Relaxed structures: GeSiC

One point defect at a time was put into GeSiC: Si-on-C antisite (next to 1 Ge and 3 Si); Si vacancy (3-fold site); C-on-Ge antisite (next to 4 C). The perfect cell has 24 atoms. Its lattice was held, and the atoms relaxed.

GeSiC (P3m1), relaxed in PBEsol (GPAW):
{"group": "P3m1", "cell": {"a": 3.304, "c": 8.744}, "sites": [["C", "1a", 0, 0, 0.265], ["C", "1c", "2/3", "1/3", 0.5696], ["Ge", "1a", 0, 0, 0.4953], ["Ge", "1b", "1/3", "2/3", 0.9311], ["Si", "1b", "1/3", "2/3", 0.205], ["Si", "1c", "2/3", "1/3", 0.784]]}

A neutral Si-on-C antisite (next to 1 Ge and 3 Si) in GeSiC (P3m1), 24-atom cell, relaxed in PBEsol (GPAW):
{"group": "P3m1", "cell": {"a": 6.608, "c": 8.744}, "sites": [["C", "1b", "1/3", "2/3", 0.4376], ["C", "3d", 0.3396, 0.1698, 0.4229], ["C", "3d", 0.5009, 0.0018, 0.7334], ["Ge", "1a", 0, 0, 0.4828], ["Ge", "1c", "2/3", "1/3", 0.057], ["Ge", "3d", 0.1699, 0.3398, 0.076], ["Ge", "3d", 0.501, 0.0021, 0.5047], ["Si", "1a", 0, 0, 0.7451], ["Si", "1b", "1/3", "2/3", 0.2267], ["Si", "1c", "2/3", "1/3", 0.7888], ["Si", "3d", 0.1878, 0.3755, 0.8069], ["Si", "3d", 0.3442, 0.1721, 0.2101]]}

A neutral Si vacancy (3-fold site) in GeSiC (P3m1), 24-atom cell, relaxed in PBEsol (GPAW):
{"group": "P3m1", "cell": {"a": 6.608, "c": 8.744}, "sites": [["C", "1b", "1/3", "2/3", 0.7389], ["C", "1c", "2/3", "1/3", 0.4353], ["C", "3d", 0.1645, 0.329, 0.4377], ["C", "3d", 0.3424, 0.1712, 0.7472], ["Ge", "1a", 0, 0, 0.8486], ["Ge", "1b", "1/3", "2/3", 0.5041], ["Ge", "3d", 0.0238, 0.5119, 0.0854], ["Ge", "3d", 0.3325, 0.1662, 0.5188], ["Si", "1c", "2/3", "1/3", 0.2217], ["Si", "3d", 0.1269, 0.2539, 0.224], ["Si", "3d", 0.5013, 0.0026, 0.8053]]}

A neutral C-on-Ge antisite (next to 4 C) in GeSiC (P3m1), 24-atom cell, relaxed in PBEsol (GPAW):
{"group": "P3m1", "cell": {"a": 6.608, "c": 8.744}, "sites": [["C", "1a", 0, 0, 0.5135], ["C", "1a", 0, 0, 0.6989], ["C", "1b", "1/3", "2/3", 0.424], ["C", "3d", 0.0012, 0.5006, 0.7322], ["C", "3d", 0.2695, 0.1348, 0.4472], ["Ge", "1c", "2/3", "1/3", 0.0952], ["Ge", "3d", 0.1607, 0.3215, 0.0625], ["Ge", "3d", 0.5009, 0.0017, 0.4993], ["Si", "1b", "1/3", "2/3", 0.2073], ["Si", "1c", "2/3", "1/3", 0.7944], ["Si", "3d", 0.1652, 0.3304, 0.7825], ["Si", "3d", 0.3158, 0.1579, 0.2319]]}
